Relaxed structures: Be

In pure Be, a fraction x of the Be atoms was replaced by Mg. Every composition used one cell of 8 atoms, and the atoms and the lattice relaxed.

MgBe7 (P-6m2), unstable to distortion according to a learned potential, relaxed in PBE (Quantum ESPRESSO):
{"group": "P-6m2", "cell": {"a": 4.899, "c": 3.71}, "sites": [["Be", "1a", 0, 0, 0], ["Be", "3j", 0.0343, 0.5171, 0], ["Be", "3k", 0.1739, 0.3478, 0.5], ["Mg", "1f", "2/3", "1/3", 0.5]]}

MgBe (Pmma), relaxed in PBEsol (VASP):
{"group": "Pmma", "cell": {"a": 4.163, "b": 2.911, "c": 4.827}, "sites": [["Be", "2e", 0.25, 0, 0.3598], ["Mg", "2f", 0.25, 0.5, 0.8021]]}

MgBe (Pmma), relaxed in PBE (Quantum ESPRESSO):
{"group": "Pmma", "cell": {"a": 4.158, "b": 2.931, "c": 4.867}, "sites": [["Be", "2e", 0.25, 0, 0.3628], ["Mg", "2f", 0.25, 0.5, 0.8015]]}

Mg3Be (P63/mmc), unstable to distortion according to a learned potential, relaxed in PBEsol (VASP):
{"group": "P6_3/mmc", "cell": {"a": 6.016, "c": 4.667}, "sites": [["Be", "2d", "1/3", "2/3", 0.75], ["Mg", "6h", 0.1735, 0.3469, 0.25]]}

Mg3Be (P63/mmc), unstable to distortion according to a learned potential, relaxed in PBE (Quantum ESPRESSO):
{"group": "P6_3/mmc", "cell": {"a": 6.052, "c": 4.684}, "sites": [["Be", "2c", "1/3", "2/3", 0.25], ["Mg", "6h", 0.1737, 0.3473, 0.75]]}
